Relaxed structures: In2Al3P2As3

A uniaxial stress strained In2Al3P2As3 along [001]. Positive strain is tensile. Indices refer to the conventional cell of the ordered crystal (Cm). The atoms and the rest of the lattice relaxed, so that the only stress is the imposed one.

In2Al3P2As3 (Cm), +0.8% uniaxial strain along [001], relaxed in PBE (VASP):
{"group": "Cm", "cell": {"a": 13.631, "b": 4.103, "c": 10.168, "beta": 119.8}, "sites": [["Al", "2a", 0.0071, 0, 0.0035], ["Al", "2a", 0.2953, 0.5, 0.2024], ["Al", "2a", 0.3949, 0, 0.5998], ["As", "2a", 0.3149, 0.5, 0.9722], ["As", "2a", 0.3901, 0, 0.3512], ["As", "2a", 0.4904, 0.5, 0.7476], ["In", "2a", 0.0994, 0.5, 0.3903], ["In", "2a", 0.2025, 0, 0.8], ["P", "2a", 0.1002, 0.5, 0.1346], ["P", "2a", 0.2052, 0, 0.5483]]}

In2Al3P2As3 (Cm), +1.6% uniaxial strain along [001], relaxed in PBE (VASP):
{"group": "Cm", "cell": {"a": 13.642, "b": 4.096, "c": 10.249, "beta": 120.04}, "sites": [["Al", "2a", 0.007, 0, 0.0032], ["Al", "2a", 0.2954, 0.5, 0.2022], ["Al", "2a", 0.3949, 0, 0.5995], ["As", "2a", 0.3148, 0.5, 0.9725], ["As", "2a", 0.3902, 0, 0.3517], ["As", "2a", 0.4905, 0.5, 0.7482], ["In", "2a", 0.0994, 0.5, 0.3897], ["In", "2a", 0.2025, 0, 0.7994], ["P", "2a", 0.1002, 0.5, 0.135], ["P", "2a", 0.2052, 0, 0.5487]]}

In2Al3P2As3 (Cm), +2.4% uniaxial strain along [001], relaxed in PBE (VASP):
{"group": "Cm", "cell": {"a": 13.653, "b": 4.09, "c": 10.33, "beta": 120.27}, "sites": [["Al", "2a", 0.0068, 0, 0.0028], ["Al", "2a", 0.2955, 0.5, 0.2019], ["Al", "2a", 0.3949, 0, 0.5993], ["As", "2a", 0.3147, 0.5, 0.9728], ["As", "2a", 0.3903, 0, 0.3522], ["As", "2a", 0.4905, 0.5, 0.7486], ["In", "2a", 0.0994, 0.5, 0.3892], ["In", "2a", 0.2025, 0, 0.7988], ["P", "2a", 0.1002, 0.5, 0.1354], ["P", "2a", 0.2052, 0, 0.549]]}

In2Al3P2As3 (Cm), +2.4% uniaxial strain along [001], other dimensions held, relaxed in PBE (VASP):
{"group": "Cm", "cell": {"a": 13.702, "b": 4.109, "c": 10.33, "beta": 120.15}, "sites": [["Al", "2a", 0.0069, 0, 0.003], ["Al", "2a", 0.2953, 0.5, 0.2019], ["Al", "2a", 0.3948, 0, 0.5993], ["As", "2a", 0.3146, 0.5, 0.9725], ["As", "2a", 0.3902, 0, 0.3518], ["As", "2a", 0.4905, 0.5, 0.7483], ["In", "2a", 0.0995, 0.5, 0.3898], ["In", "2a", 0.2026, 0, 0.7992], ["P", "2a", 0.1002, 0.5, 0.1353], ["P", "2a", 0.2053, 0, 0.5489]]}
